Relaxed structures: Ga4PAs2Sb

In Ga4PAs2Sb, one As atom in 8 was replaced by N, Ge or Se. All runs used one cell of 32 atoms, in which the atoms and the lattice relaxed.

Ga4PAs2Sb (P-42m), relaxed in LDA (CP2K):
{"group": "P-42m", "cell": {"a": 5.679, "c": 5.674}, "sites": [["As", "2e", 0, 0.5, 0], ["Ga", "4n", 0.2626, 0.2626, 0.7531], ["P", "1b", 0.5, 0.5, 0.5], ["Sb", "1c", 0, 0, 0.5]]}

N substituting for As in Ga4PAs2Sb (P-42m), 1 in 8, relaxed in r2SCAN (our DFT code):
{"group": "I222", "cell": {"a": 11.3, "b": 11.318, "c": 11.32}, "sites": [["As", "2b", 0, 0.5, 0.5], ["As", "2c", 0, 0, 0.5], ["As", "2d", 0, 0.5, 0], ["As", "8k", 0.0001, 0.2429, 0.2447], ["Ga", "8k", 0.1046, 0.1088, 0.1015], ["Ga", "8k", 0.1235, 0.3659, 0.3779], ["Ga", "8k", 0.1246, 0.3662, 0.8796], ["Ga", "8k", 0.1274, 0.135, 0.6181], ["N", "2a", 0, 0, 0], ["P", "8k", 0.2435, 0.2424, 0.9996], ["Sb", "8k", 0.2459, 0.001, 0.2465]]}

N substituting for As in Ga4PAs2Sb (P-42m), 1 in 8, relaxed in PBEsol (our DFT code):
{"group": "I222", "cell": {"a": 11.262, "b": 11.3, "c": 11.301}, "sites": [["As", "2b", 0, 0.5, 0.5], ["As", "2c", 0, 0, 0.5], ["As", "2d", 0, 0.5, 0], ["As", "8k", 0.0004, 0.2444, 0.7576], ["Ga", "8k", 0.1043, 0.1009, 0.8913], ["Ga", "8k", 0.1234, 0.3778, 0.6344], ["Ga", "8k", 0.1246, 0.1202, 0.3659], ["Ga", "8k", 0.1276, 0.3823, 0.1353], ["N", "2a", 0, 0, 0], ["P", "8k", 0.2433, 0.0001, 0.242], ["Sb", "8k", 0.2458, 0.2464, 0.9986]]}

N substituting for As in Ga4PAs2Sb (P-42m), 1 in 8, relaxed in LDA (CP2K):
{"group": "I222", "cell": {"a": 11.186, "b": 11.219, "c": 11.223}, "sites": [["As", "2b", 0, 0.5, 0.5], ["As", "2c", 0, 0, 0.5], ["As", "2d", 0, 0.5, 0], ["As", "8k", 0.0003, 0.2445, 0.7574], ["Ga", "8k", 0.1046, 0.1012, 0.891], ["Ga", "8k", 0.1236, 0.3777, 0.6342], ["Ga", "8k", 0.1248, 0.1205, 0.3662], ["Ga", "8k", 0.1277, 0.3821, 0.1352], ["N", "2a", 0, 0, 0], ["P", "8k", 0.2434, 0.0002, 0.2422], ["Sb", "8k", 0.2457, 0.2463, 0.9988]]}

Ge substituting for As in Ga4PAs2Sb (P-42m), 1 in 8, relaxed in r2SCAN (our DFT code):
{"group": "I222", "cell": {"a": 11.438, "b": 11.473, "c": 11.475}, "sites": [["As", "2b", 0, 0.5, 0.5], ["As", "2c", 0, 0, 0.5], ["As", "2d", 0, 0.5, 0], ["As", "8k", 0.001, 0.2503, 0.2502], ["Ga", "8k", 0.1211, 0.1308, 0.1155], ["Ga", "8k", 0.1227, 0.1311, 0.6191], ["Ga", "8k", 0.1233, 0.3681, 0.8815], ["Ga", "8k", 0.1237, 0.3688, 0.3819], ["Ge", "2a", 0, 0, 0], ["P", "8k", 0.2494, 0.2494, 0.5008], ["Sb", "8k", 0.2495, 0.001, 0.2494]]}

Ge substituting for As in Ga4PAs2Sb (P-42m), 1 in 8, relaxed in PBEsol (our DFT code):
{"group": "I222", "cell": {"a": 11.409, "b": 11.447, "c": 11.448}, "sites": [["As", "2b", 0, 0.5, 0.5], ["As", "2c", 0, 0, 0.5], ["As", "2d", 0, 0.5, 0], ["As", "8k", 0.0011, 0.2503, 0.2501], ["Ga", "8k", 0.1213, 0.1311, 0.1153], ["Ga", "8k", 0.1227, 0.1312, 0.619], ["Ga", "8k", 0.1234, 0.368, 0.8816], ["Ga", "8k", 0.1238, 0.3687, 0.382], ["Ge", "2a", 0, 0, 0], ["P", "8k", 0.2493, 0.2493, 0.5008], ["Sb", "8k", 0.2494, 0.0011, 0.2493]]}

Ge substituting for As in Ga4PAs2Sb (P-42m), 1 in 8, relaxed in LDA (CP2K):
{"group": "I222", "cell": {"a": 11.327, "b": 11.361, "c": 11.362}, "sites": [["As", "2b", 0, 0.5, 0.5], ["As", "2c", 0, 0, 0.5], ["As", "2d", 0, 0.5, 0], ["As", "8k", 0.0011, 0.25, 0.7499], ["Ga", "8k", 0.1211, 0.1152, 0.8695], ["Ga", "8k", 0.123, 0.3808, 0.1311], ["Ga", "8k", 0.1235, 0.1186, 0.3681], ["Ga", "8k", 0.1239, 0.3818, 0.6312], ["Ge", "2a", 0, 0, 0], ["P", "8k", 0.2495, 0.4992, 0.2495], ["Sb", "8k", 0.2493, 0.2493, 0.9989]]}

Se substituting for As in Ga4PAs2Sb (P-42m), 1 in 8, relaxed in r2SCAN (our DFT code):
{"group": "I222", "cell": {"a": 11.474, "b": 11.494, "c": 11.57}, "sites": [["As", "2b", 0, 0.5, 0.5], ["As", "2c", 0, 0, 0.5], ["As", "2d", 0, 0.5, 0], ["As", "8k", 0.2497, 0.4988, 0.2484], ["Ga", "8k", 0.1176, 0.3772, 0.8687], ["Ga", "8k", 0.1184, 0.3779, 0.3692], ["Ga", "8k", 0.1187, 0.1237, 0.6299], ["Ga", "8k", 0.1222, 0.1276, 0.1386], ["P", "8k", 0.0011, 0.251, 0.748], ["Sb", "8k", 0.2489, 0.2492, 0.9989], ["Se", "2a", 0, 0, 0]]}

Se substituting for As in Ga4PAs2Sb (P-42m), 1 in 8, relaxed in PBEsol (our DFT code):
{"group": "I222", "cell": {"a": 11.447, "b": 11.468, "c": 11.54}, "sites": [["As", "2b", 0, 0.5, 0.5], ["As", "2c", 0, 0, 0.5], ["As", "2d", 0, 0.5, 0], ["As", "8k", 0.2497, 0.4986, 0.2484], ["Ga", "8k", 0.1175, 0.3772, 0.8685], ["Ga", "8k", 0.1182, 0.3778, 0.369], ["Ga", "8k", 0.1186, 0.1238, 0.63], ["Ga", "8k", 0.122, 0.1274, 0.1382], ["P", "8k", 0.0012, 0.251, 0.7481], ["Sb", "8k", 0.249, 0.2493, 0.9988], ["Se", "2a", 0, 0, 0]]}

Se substituting for As in Ga4PAs2Sb (P-42m), 1 in 8, relaxed in LDA (CP2K):
{"group": "I222", "cell": {"a": 11.364, "b": 11.388, "c": 11.454}, "sites": [["As", "2b", 0, 0.5, 0.5], ["As", "2c", 0, 0, 0.5], ["As", "2d", 0, 0.5, 0], ["As", "8k", 0.2497, 0.4987, 0.2484], ["Ga", "8k", 0.1177, 0.377, 0.8687], ["Ga", "8k", 0.1184, 0.3776, 0.3692], ["Ga", "8k", 0.1188, 0.1239, 0.6298], ["Ga", "8k", 0.1219, 0.1274, 0.1378], ["P", "8k", 0.0012, 0.251, 0.7481], ["Sb", "8k", 0.249, 0.2493, 0.9988], ["Se", "2a", 0, 0, 0]]}
